Relaxed structures: Zr2FeZn3

In Zr2FeZn3, every Zr atom was replaced by Ti, Nb, Hf or Ta. Each began in the structure of Zr2FeZn3, and the atoms and the lattice relaxed within its symmetry.

Ta2FeZn3 (R-3m), held on the lattice of Zr2FeZn3, spin-polarized, relaxed in PBEsol:
{"group": "R-3m", "cell": {"a": 5.069, "c": 12.478}, "sites": [["Fe", "3a", 0, 0, 0], ["Ta", "6c", 0, 0, 0.3749], ["Zn", "9d", 0, 0.5, 0.5]]}
